Trigonal CsNa2YCl6 from first principles

This crystal was derived from KNa2YCl6 (R3) by replacing K by Cs.

How was it computed?
The geometry is from PBEsol (our DFT code, 420 eV cutoff) under symmetry constraints. Single-point runs followed with the hybrid HSE06 (VASP). Values from the machine-learned potential PET-OMAD-S and r2SCAN (our DFT code) follow a separate relaxation.

Computing times, on virtual CPUs of a shared AMD EPYC server
Method | k-points | One run
PBEsol (our DFT code) | 4×4×4 | 27 s on 1 CPU
r2SCAN (our DFT code) | 4×4×4 | 27 s on 1 CPU
TASK (VASP) | 4×4×4 | not given
SOGGA11-X (VASP) | 2×2×2 | not given
HSE06 (VASP) | 2×2×2 | not given
HSE06+BSE (VASP) | 4×4×4 | not given
PET-OMAD-S | n/a | under 1 s on 1 CPU
One run is the wall time to compute the 10-atom cell from scratch, at fixed geometry with those k-points, plus any analysis of its bands, orbitals and charges, which differs between methods. The time of a method with +BSE in its name includes its semilocal bands and screening, but not the run whose gap it borrows.

Where are the atoms?
Trigonal, R3 (No. 146, hexagonal axes), with a = 7.161 Å, c = 19.687 Å
Na 3a (0, 0, 0.1925), 3a (0, 0, 0.7129)
Cl 9b (0.0167, 0.3510, 0.1169), 9b (0.2289, 0.3522, 0.2737)
Cs 3a (0, 0, 0.9821)
Y 3a (0, 0, 0.5191)

Cs has 6 Cl at 3.31 to 3.62 Å; Na has 6 Cl at 2.73 to 2.88 Å; Y has 6 Cl at 2.63 to 2.64 Å.

What does the calculation predict?
Property | Method and value
Band gap (eV) | PBEsol gives 5.12, HSE06 gives 6.62, r2SCAN gives 5.73
Formation energy (eV/atom) | PBEsol gives −2.108, PET-OMAD-S gives −2.092, r2SCAN gives −2.363
Volume per atom (Å³) | PBEsol gives 29.14, PET-OMAD-S gives 29.25, r2SCAN gives 29.62
Mean static permittivity | PBEsol gives 6.6, r2SCAN gives 6.1
Bulk modulus (GPa) | PBEsol gives 15, PET-OMAD-S gives 16, r2SCAN gives 17
Long-wavelength refractive index | PBEsol gives 1.64, r2SCAN gives 1.59

In PBEsol the gap is indirect; the valence edge is mainly Cl p. Local-orbital LDA in the program SIESTA disagrees on the volume per atom, giving 26.67 Å³. LDA in the program GPAW disagrees on the volume per atom, giving 26.76 Å³. Excitons were added by the Bethe-Salpeter equation (HSE06+BSE, in VASP), on PBEsol bands moved rigidly to the gap of HSE06. In tests, such excitons' binding energies lay up to 35% above those of published calculations. The ions are held still. In a polar crystal their screening weakens the real binding, at times severalfold if it is well under 1 eV. The equation's k-mesh and limited bands can put its refractive index 5% off, or 10% near the absorption edge. HSE06's gap is often 1 to 3 eV too narrow in a wide-gap crystal, and about 1 eV in a thin film, which puts the excitons too low by as much, and an index up to 15% too high. In HSE06+BSE, the lowest direct exciton's binding energy is 1.94 eV, the lowest bright exciton's energy is 4.97 eV and the mean refractive index at 589 nm is 1.78. The binding energy counts from the smallest direct gap, and that exciton is dark or weak.

What is known of its stability?
At 0 K, PBEsol finds no imaginary vibration at the zone centre.